Relaxed structures: V2P

In V2P, every V atom was replaced by Ti, Cr, Nb or Ta. Each began in the structure of V2P, and the atoms and the lattice relaxed within its symmetry.

V2P (Pnma), relaxed in PBEsol (GPAW):
{"group": "Pnma", "cell": {"a": 6.14, "b": 3.239, "c": 7.501}, "sites": [["P", "4c", 0.2481, 0.75, 0.6422], ["V", "4c", 0.0407, 0.25, 0.8336], ["V", "4c", 0.139, 0.25, 0.4411]]}

V2P (Pnma), relaxed in OFR2 (VASP):
{"group": "Pnma", "cell": {"a": 6.127, "b": 3.251, "c": 7.503}, "sites": [["P", "4c", 0.2489, 0.75, 0.6423], ["V", "4c", 0.0419, 0.25, 0.8334], ["V", "4c", 0.139, 0.25, 0.4416]]}

Nb2P (Pnma), relaxed in r2SCAN (VASP):
{"group": "Pnma", "cell": {"a": 6.67, "b": 3.456, "c": 8.235}, "sites": [["Nb", "4c", 0.0293, 0.25, 0.8302], ["Nb", "4c", 0.1478, 0.25, 0.4422], ["P", "4c", 0.2371, 0.75, 0.6484]]}

Ta2P (Pnma), relaxed in r2SCAN (VASP):
{"group": "Pnma", "cell": {"a": 6.685, "b": 3.408, "c": 8.283}, "sites": [["P", "4c", 0.224, 0.75, 0.6556], ["Ta", "4c", 0.0151, 0.25, 0.8317], ["Ta", "4c", 0.154, 0.25, 0.4438]]}

Ta2P (Pnma), relaxed in OFR2 (VASP):
{"group": "Pnma", "cell": {"a": 6.673, "b": 3.387, "c": 8.275}, "sites": [["P", "4c", 0.2237, 0.75, 0.6561], ["Ta", "4c", 0.0152, 0.25, 0.8324], ["Ta", "4c", 0.1541, 0.25, 0.4437]]}

Ti2P (Pnma), held on the lattice of V2P, relaxed in PBEsol (GPAW):
{"group": "Pnma", "cell": {"a": 6.141, "b": 3.239, "c": 7.5}, "sites": [["P", "4c", 0.2454, 0.25, 0.1353], ["Ti", "4c", 0.0455, 0.25, 0.8306], ["Ti", "4c", 0.1353, 0.25, 0.4351]]}

Ti2P (Pnma), held on the lattice of V2P, relaxed in r2SCAN (VASP):
{"group": "Pnma", "cell": {"a": 6.136, "b": 3.265, "c": 7.524}, "sites": [["P", "4c", 0.2456, 0.25, 0.1346], ["Ti", "4c", 0.0447, 0.25, 0.8302], ["Ti", "4c", 0.1361, 0.25, 0.4351]]}
